WMoIrCoCu4 (Amm2)

WMoIrCoCu4 was modelled from WMoIrCo5 (Amm2; itself made from WCo3 by substitution) by replacing 80% of the Co by Cu in an ordered pattern.

How was it computed?
r2SCAN: meta-GGA DFT (VASP), gave the structure
PBEsol: plane-wave DFT (VASP), relaxed for itself
PET-OMat-S: machine-learned potential, relaxed for itself

Computing times, on virtual CPUs of a shared Intel Xeon server
Method | k-points | One run
r2SCAN (VASP) | 9×8×8 | not given
r2SCAN (GPAW) | 9×8×8 | 5.8 min on 8 CPUs
PBEsol (VASP) | 9×8×8 | not given
MS2 (VASP) | 9×8×8 | not given
PET-OMat-S | n/a | under 1 s on 1 CPU
One run is the wall time to compute the 8-atom cell from scratch, at fixed geometry with those k-points, plus any analysis of its bands, orbitals and charges, which differs between methods.

The properties listed below are for a state with no moment on Co. The density of states is a broadened average over interpolated bands, and can be 20% or more from the value at the Fermi level itself.

Where are the atoms?
The crystal is orthorhombic (Amm2). Its primitive cell in JSON:
{"lattice_angstrom": [[4.2659, 0.0, 0.0], [0.0, 2.6062, 4.65], [0.0, -2.6062, 4.65]], "species": ["Cu", "Cu", "Cu", "Cu", "Co", "Mo", "W", "Ir"], "fractional": [[0.5, 0.6771, 0.1896], [0.0, 0.8209, 0.3165], [0.5, 0.1896, 0.6771], [0.0, 0.3165, 0.8209], [0.5, 0.1756, 0.1756], [0.0, 0.3109, 0.3109], [0.5, 0.6831, 0.6831], [0.0, 0.8263, 0.8263]]}

What does the calculation predict?
Formation energy (eV/atom): r2SCAN gives 0.242, PBEsol gives 0.197, PET-OMat-S gives 0.201
Volume per atom (Å³): r2SCAN gives 12.92, PBEsol gives 12.73, PET-OMat-S gives 13.19
Density of states within 0.4 eV of E_F (states/eV per atom): r2SCAN gives 0.85, PBEsol gives 0.90

It has no band gap in r2SCAN.

What is known of its stability?
At 0 K, PET-OMat-S finds it unstable, with imaginary vibration at the zone centre (down to 27i cm⁻¹). In r2SCAN it is unstable against its elements.